Relaxed structures: SnPt2SSe5

In SnPt2SSe5, every Sn atom was replaced by Nb, Hf or W. Each began in the structure of SnPt2SSe5, and the atoms and the lattice relaxed within its symmetry.

SnPt2SSe5 (P3m1), relaxed in optB88-vdW (CP2K):
{"group": "P3m1", "cell": {"a": 3.801, "c": 16.751}, "sites": [["Pt", "1a", 0, 0, 0.0116], ["Pt", "1a", 0, 0, 0.3299], ["S", "1b", "1/3", "2/3", 0.4001], ["Se", "1b", "1/3", "2/3", 0.0901], ["Se", "1b", "1/3", "2/3", 0.7597], ["Se", "1c", "2/3", "1/3", 0.2525], ["Se", "1c", "2/3", "1/3", 0.5629], ["Se", "1c", "2/3", "1/3", 0.9324], ["Sn", "1a", 0, 0, 0.6608]]}

NbPt2SSe5 (P3m1), relaxed in rVV10 (our DFT code):
{"group": "P3m1", "cell": {"a": 3.693, "c": 16.898}, "sites": [["Nb", "1a", 0, 0, 0.662], ["Pt", "1a", 0, 0, 0.007], ["Pt", "1a", 0, 0, 0.3336], ["S", "1b", "1/3", "2/3", 0.4067], ["Se", "1b", "1/3", "2/3", 0.0889], ["Se", "1b", "1/3", "2/3", 0.7573], ["Se", "1c", "2/3", "1/3", 0.253], ["Se", "1c", "2/3", "1/3", 0.5669], ["Se", "1c", "2/3", "1/3", 0.9248]]}

WPt2SSe5 (P3m1), unstable to distortion according to a learned potential, relaxed in rVV10 (our DFT code):
{"group": "P3m1", "cell": {"a": 3.66, "c": 16.942}, "sites": [["Pt", "1a", 0, 0, 0.0043], ["Pt", "1a", 0, 0, 0.337], ["S", "1b", "1/3", "2/3", 0.4108], ["Se", "1b", "1/3", "2/3", 0.0872], ["Se", "1b", "1/3", "2/3", 0.7532], ["Se", "1c", "2/3", "1/3", 0.2552], ["Se", "1c", "2/3", "1/3", 0.5698], ["Se", "1c", "2/3", "1/3", 0.9212], ["W", "1a", 0, 0, 0.6614]]}

WPt2SSe5 (P3m1), unstable to distortion according to a learned potential, relaxed in optB88-vdW (CP2K):
{"group": "P3m1", "cell": {"a": 3.634, "c": 17.398}, "sites": [["Pt", "1a", 0, 0, 0.0027], ["Pt", "1a", 0, 0, 0.3398], ["S", "1b", "1/3", "2/3", 0.4116], ["Se", "1b", "1/3", "2/3", 0.0839], ["Se", "1b", "1/3", "2/3", 0.7495], ["Se", "1c", "2/3", "1/3", 0.2595], ["Se", "1c", "2/3", "1/3", 0.5713], ["Se", "1c", "2/3", "1/3", 0.9216], ["W", "1a", 0, 0, 0.6602]]}
